BiAlPAs (Pmm2)

BiAlPAs was derived from InAlPAs (Pmm2; itself made from AlAs by substitution) by replacing In by Tl, then replacing Tl by Bi.

PBEsol: plane-wave DFT (GPAW), gave the structure
PET-MAD-S 1.6: machine-learned potential, relaxed for itself

Computing times, on virtual CPUs of a shared server
Method | k-points | One run
PBEsol (GPAW) | 9×9×6 | 2.1 min on 2 CPUs
r2SCAN+D3(BJ) (GPAW) | 9×9×6 | 3.3 min on 4 CPUs
HSEsol (VASP) | 5×5×4 | not given
PET-MAD-S 1.6 | n/a | under 1 s on 1 CPU
One run is the wall time to compute the 4-atom cell from scratch, at fixed geometry with those k-points, plus any analysis of its bands, orbitals and charges, which differs between methods.

A machine-learned potential finds that this structure, once disturbed, distorts and gains at least 94 meV per atom. The density of states is a broadened average over interpolated bands, and can be 20% or more from the value at the Fermi level itself. The orbitals' densities at the program's own Fermi level add up to more than the PBEsol density of states. Two such values in three are over 10% too low, and some by half. The formation energy's elemental references include orthorhombic P. The Fermi velocity is from interpolated bands, which at times puts it 10 to 20% too low.

{"space_group": "Pmm2 (No. 25)", "abc_angstrom": [4.044, 4.271, 6.283], "angles": [90, 90, 90], "sites": [["Al", "1d", 0.5, 0.5, 0.4918], ["P", "1b", 0, 0.5, 0.2942], ["As", "1c", 0.5, 0, 0.6976], ["Bi", "1a", 0, 0, 0.0165]]}

Method | Formation energy (eV/atom) | Volume per atom (Å³) | Density of states at E_F (states/eV per atom) | Mean Fermi velocity (10⁵ m/s)
PBEsol | 0.015 | 27.13 | 0.19 | 5.5
PET-MAD-S 1.6 | −0.065 | 27.44 | n/a | n/a

It has no band gap in PBEsol.

At 0 K, PET-MAD-S 1.6 finds it unstable against strain.